Monoclinic HgTlInSnBr4 from first principles

HgTlInSnBr4 was built from HgTl2SnBr4 (C2/m) by replacing 50% of the Tl by Al in an ordered pattern, then replacing Al by In.

How was it computed?
The DFT code relaxed the cell in r2SCAN, with the DFT code's soft PAW datasets, plane waves to 500 eV, Gaussian smearing of 0.02 eV. A copy was also relaxed with the hybrid HSE06 and PBEsol.

Computing times, on virtual CPUs of a shared Intel Xeon server
Method | k-points | One run
r2SCAN | 7×7×3 | 3.2 min on 2 CPUs
PBEsol | 7×7×3 | 2.9 min on 1 CPU
HSE06 | 4×4×2 | 3 min on 2 CPUs
HSEsol | 4×4×2 | 2.5 min on 2 CPUs
One run is the wall time to compute the 8-atom cell from scratch, at fixed geometry with those k-points, plus any analysis of its bands, orbitals and charges, which differs between methods. Semilocal runs correct the energies, forces and stresses of HSE06 and HSEsol for a coarse k-mesh, and a single run's time leaves them out.

Spin-orbit coupling is left out of the properties listed below, though the crystal holds Hg and Tl. The formation energy's elemental references include the Br2 molecule. The HSE06 k-mesh is coarse, which can put its gap about 0.05 eV off.

What does the calculation predict?
Band gap (eV): r2SCAN gives 1.54, HSE06 gives 2.02, PBEsol gives 1.02
Formation energy (eV/atom): r2SCAN gives −0.823, HSE06 gives −0.742, PBEsol gives −0.726
Volume per atom (Å³): r2SCAN gives 33.36, HSE06 gives 35.33, PBEsol gives 31.14
Bulk modulus (GPa): PBEsol gives 20

In r2SCAN the gap is indirect; the valence edge is mainly Br p, In s and Hg s.

What is known of its stability?
At 0 K, r2SCAN finds a vibration that is very soft or unstable.

Where are the atoms?
data_HgTlInSnBr4
_symmetry_space_group_name_H-M 'Cm'
_symmetry_Int_Tables_number 8
_cell_length_a 13.688
_cell_length_b 4.46
_cell_length_c 9.475
_cell_angle_alpha 90
_cell_angle_beta 112.65
_cell_angle_gamma 90
loop_
_atom_site_label
_atom_site_fract_x
_atom_site_fract_y
_atom_site_fract_z
Br1 0.1247 0 0.436
Br2 0.8753 0 0.5622
Br3 0.3526 0 0.1811
Br4 0.6599 0 0.8274
Sn1 0.4975 0 0.4969
Hg1 0.9952 0 0.9865
In1 0.3081 0 0.8074
Tl1 0.6867 0 0.2025